Relaxed structures: Ag2ZnSiSe4

In Ag2ZnSiSe4, every Ag atom was replaced by Na or Cu. Each began in the structure of Ag2ZnSiSe4, and the atoms and the lattice relaxed within its symmetry.

Cu2ZnSiSe4 (P-3m1), unstable to distortion according to a learned potential, relaxed in PBE+D3(BJ) (VASP):
{"group": "P-3m1", "cell": {"a": 3.661, "c": 14.633}, "sites": [["Cu", "2d", "1/3", "2/3", 0.2514], ["Se", "2d", "1/3", "2/3", 0.0986], ["Se", "2d", "1/3", "2/3", 0.4059], ["Si", "1b", 0, 0, 0.5], ["Zn", "1a", 0, 0, 0]]}

Na2ZnSiSe4 (P-3m1), held on the lattice of Ag2ZnSiSe4, relaxed in PBE+D3(BJ) (VASP):
{"group": "P-3m1", "cell": {"a": 3.638, "c": 15.549}, "sites": [["Na", "2d", "1/3", "2/3", 0.2504], ["Se", "2d", "1/3", "2/3", 0.0902], ["Se", "2d", "1/3", "2/3", 0.414], ["Si", "1b", 0, 0, 0.5], ["Zn", "1a", 0, 0, 0]]}
